Ba2SrTi3O9 (Cm)

The starting structure is that of BaTiO3 (R3m), with 1/3 of the Ba replaced by Sr in one ordered arrangement.

How was it computed?
The geometry is from PBEsol (GPAW, 800 eV cutoff) under symmetry constraints. Values from the machine-learned potential SevenNet-l3i5 follow a separate relaxation.

Computing times, on virtual CPUs of a shared server
Method | k-points | One run
PBEsol (GPAW) | 5×5×7 | 5.2 min on 8 CPUs
SevenNet-l3i5 | n/a | 1.4 s on 1 CPU
One run is the wall time to compute the 15-atom cell from scratch, at fixed geometry with those k-points, plus any analysis of its bands, orbitals and charges, which differs between methods.

What does the calculation predict?
Property | Method and value
Band gap (eV) | PBEsol gives 2.06
Formation energy (eV/atom) | PBEsol gives −3.200, SevenNet-l3i5 gives −3.108
Volume per atom (Å³) | PBEsol gives 12.47, SevenNet-l3i5 gives 13.15
Bulk modulus (GPa) | SevenNet-l3i5 gives 99
Harmonic-mean electron mass (m_e) | PBEsol gives 0.717

In PBEsol the gap is indirect; the valence edge is mainly O p; the conduction edge is mainly Ti d.

What has been measured?
A sample of this composition has been made, with a cell that fits P4mm (Berenov et al., 2016).

What is known of its stability?
At 0 K, SevenNet-l3i5 finds no imaginary vibration in a supercell of 60 atoms.

Where are the atoms?
{"space_group": "Cm (No. 8)", "abc_angstrom": [5.623, 16.816, 3.955], "angles": [90, 90.1, 90], "sites": [["O", "2a", 0.4855, 0, 0.0123], ["O", "4b", 0.2404, 0.4185, 0.5106], ["O", "4b", 0.489, 0.3366, 0.0117], ["O", "4b", 0.2332, 0.0817, 0.5105], ["O", "4b", 0.2366, 0.2486, 0.5086], ["Ti", "2a", 0.5096, 0, 0.4954], ["Ti", "4b", 0.0079, 0.1647, 0.4962], ["Sr", "2a", 0.0063, 0, 0.9983], ["Ba", "4b", 0.4989, 0.1669, 0.0026]]}

Ti has 6 O at 1.89 to 2.11 Å.